Au3Ge (Imm2)

This crystal was derived from Cu3Ge (Pmmn) by replacing Cu by Au, then relaxing it anew from a structure of space group Imm2.

VASP relaxed the cell in PBEsol, with PBE PAW potentials (Ge_d, Au), a 500 eV cutoff, Gaussian smearing of 0.1 eV. A copy was also relaxed with the machine-learned potential PET-OMat-S and r2SCAN (VASP).

Computing times, on virtual CPUs of a shared Intel Xeon server
Method | k-points | One run
PBEsol (VASP) | 11×11×11 | 2.1 min on 1 CPU
r2SCAN (VASP) | 11×11×11 | 2.6 min on 2 CPUs
rMS-RPBEl (VASP) | 11×11×11 | 3 min on 2 CPUs
PET-OMat-S | n/a | under 1 s on 1 CPU
One run is the wall time to compute the 4-atom cell from scratch, at fixed geometry with those k-points, plus any analysis of its bands, orbitals and charges, which differs between methods.

The Fermi velocity is from interpolated bands, which at times puts it 10 to 20% too low. The density of states is a broadened average over interpolated bands, and can be 20% or more from the value at the Fermi level itself.

The crystal is orthorhombic (Imm2). Its primitive cell in extended XYZ format, in Å:
4
Lattice="-3.2459 0 0 0 0 -4.5959 1.623 -4.726 -2.2979" pbc="T T T"
Au 0 0 -0.257
Au 0 -2.629 -1.423
Au -1.623 -2.097 -3.721
Ge -1.623 0 -2.269

Property | PBEsol | PET-OMat-S | r2SCAN
Formation energy (eV/atom) | 0.038 | 0.028 | 0.089
Volume per atom (Å³) | 17.63 | 18.66 | 18.55
Bulk modulus (GPa) | 113 | 81 | 94
Density of states at E_F (states/eV per atom) | 0.35 | n/a | 0.34
Shear modulus (GPa) | 17 | 13 | 17
Debye temperature from elasticity (K) | 135 | 118 | 136
Highest phonon at Γ (cm⁻¹) | 185 | 178 | 199
Mean Fermi velocity (10⁵ m/s) | 7.7 | n/a | 8.1

It has no band gap in PBEsol.

At 0 K, PBEsol finds no imaginary vibration at the zone centre. In PBEsol another structure, of space group Pmmn, lies 10 meV/atom lower.